Crystal record: TaWTi6C8 (P2/m)

This crystal was built from WTi3C4 (R-3m) by replacing 50% of the W by Ta in an ordered pattern.

Structure relaxed by PBEsol in the program Quantum ESPRESSO. Relaxed separately: the machine-learned potential SevenNet-l3i5.

Computing times, on virtual CPUs of a shared server
Method | k-points | One run
PBEsol (Quantum ESPRESSO) | 10×6×3 | 5.1 min on 16 CPUs
revTPSS (VASP) | 10×6×3 | not given
SevenNet-l3i5 | n/a | 2.1 s on 1 CPU
One run is the wall time to compute the 16-atom cell from scratch, at fixed geometry with those k-points, plus any analysis of its bands, orbitals and charges, which differs between methods.

The density of states is a broadened average over interpolated bands, and can be 20% or more from the value at the Fermi level itself. The formation energy's elemental references include diamond-cubic C.

The crystal is monoclinic (P2/m). Its primitive cell in extended XYZ format, in Å:
16
Lattice="3.0525 0 0 0 5.2914 0.0002 0 -1.7635 9.9726" pbc="T T T"
C 1.526 0.883 6.226
C 0 3.527 6.225
C 0 1.748 8.707
C 1.526 -0.868 8.7
C 1.526 4.395 1.273
C 0 1.78 1.266
C 0 0.001 3.748
C 1.526 2.644 3.746
Ti 1.526 0.881 2.518
Ti 0 3.523 2.531
Ti 1.526 -0.882 4.986
Ti 0 1.764 4.986
Ti 0 0.005 7.442
Ti 1.526 2.647 7.455
Ta 0 0 0
W 1.526 2.646 0

Method | Formation energy (eV/atom) | Volume per atom (Å³) | Bulk modulus (GPa) | Density of states within 0.4 eV of E_F (states/eV per atom)
PBEsol | −0.813 | 10.07 | n/a | 0.26
SevenNet-l3i5 | −0.786 | 10.39 | 259 | n/a

It has no band gap in PBEsol, and the states at the Fermi level are mainly Ti d and C p.

At 0 K, SevenNet-l3i5 finds no imaginary vibration in a supercell of 64 atoms.